Relaxed structures: MoGe2

Films of MoGe2 with (101) faces were cut to different thicknesses. Each has the bulk's composition, and bare surfaces. The in-plane lattice was held at the bulk's, and all atoms relaxed.

MoGe2 (I4/mmm), relaxed in PBE (Quantum ESPRESSO):
{"group": "I4/mmm", "cell": {"a": 3.335, "c": 8.286}, "sites": [["Ge", "4e", 0, 0, 0.3382], ["Mo", "2a", 0, 0, 0]]}

The (101) surface of MoGe2 (I4/mmm), 6.2 Å film, relaxed in PBE (Quantum ESPRESSO):
6
Lattice="3.3346 0 0 -1.6673 4.4657 0 0 0 18.1847" pbc="T T F"
Ge 1.667 0.554 6.595
Mo 1.667 3.171 7.629
Ge 0 1.342 8.536
Ge 0 3.856 9.648
Mo 1.667 2.027 10.556
Ge 0 0.177 11.589

The (101) surface of MoGe2 (I4/mmm), 9.3 Å film, relaxed in PBE (Quantum ESPRESSO):
9
Lattice="3.3346 0 0 -1.6673 4.4657 0 0 0 21.2776" pbc="T T F"
Ge 1.667 0.543 6.571
Mo 1.667 3.187 7.662
Ge 0 1.342 8.517
Ge 0 3.85 9.6
Mo 1.667 1.976 10.639
Ge 0 0.103 11.678
Ge 0 2.611 12.76
Mo 1.667 0.766 13.616
Ge 1.667 3.41 14.707

The (101) surface of MoGe2 (I4/mmm), 12.4 Å film, relaxed in PBE (Quantum ESPRESSO):
12
Lattice="3.3346 0 0 -1.6673 4.4657 0 0 0 24.3705" pbc="T T F"
Ge 1.667 0.534 6.562
Mo 1.667 3.183 7.659
Ge 0 1.334 8.507
Ge 0 3.839 9.594
Mo 1.667 1.963 10.668
Ge 0 0.102 11.679
Ge 0 2.606 12.692
Mo 1.667 0.745 13.703
Ge 1.667 3.335 14.776
Ge 0 1.375 15.863
Mo 0 3.991 16.711
Ge 1.667 2.174 17.808

The (101) surface of MoGe2 (I4/mmm), 15.5 Å film, relaxed in PBE (Quantum ESPRESSO):
15
Lattice="3.3346 0 0 -1.6673 4.4657 0 0 0 27.4633" pbc="T T F"
Ge 1.667 0.527 6.563
Mo 1.667 3.179 7.659
Ge 0 1.329 8.505
Ge 0 3.831 9.593
Mo 1.667 1.956 10.673
Ge 0 0.094 11.676
Ge 0 2.594 12.683
Mo 1.667 0.732 13.732
Ge 1.667 3.336 14.78
Ge 0 1.37 15.787
Mo 0 3.974 16.79
Ge 1.667 2.098 17.87
Ge 0 0.134 18.958
Mo 0 2.751 19.804
Ge 1.667 0.937 20.9
